Relaxed structures: NbMoO5

In NbMoO5, every Nb atom was replaced by V or W. Each began in the structure of NbMoO5, and the atoms and the lattice relaxed within its symmetry.

VMoO5 (Amm2), spin-polarized, unstable to distortion according to a learned potential, relaxed in PBEsol (VASP):
{"group": "Amm2", "cell": {"a": 3.704, "b": 3.711, "c": 12.431}, "sites": [["Mo", "2a", 0, 0, 0.8534], ["O", "2a", 0, 0, 0.0001], ["O", "2a", 0, 0, 0.3168], ["O", "2a", 0, 0, 0.6849], ["O", "2b", 0.5, 0, 0.1479], ["O", "2b", 0.5, 0, 0.8515], ["V", "2a", 0, 0, 0.1454]]}

VMoO5 (Amm2), held on the lattice of NbMoO5, spin-polarized, relaxed in PBEsol (VASP):
{"group": "Amm2", "cell": {"a": 3.795, "b": 3.829, "c": 12.873}, "sites": [["Mo", "2a", 0, 0, 0.8542], ["O", "2a", 0, 0, 0.3162], ["O", "2a", 0, 0, 0.6897], ["O", "2a", 0, 0, 0.9965], ["O", "2b", 0.5, 0, 0.1459], ["O", "2b", 0.5, 0, 0.8514], ["V", "2a", 0, 0, 0.1462]]}
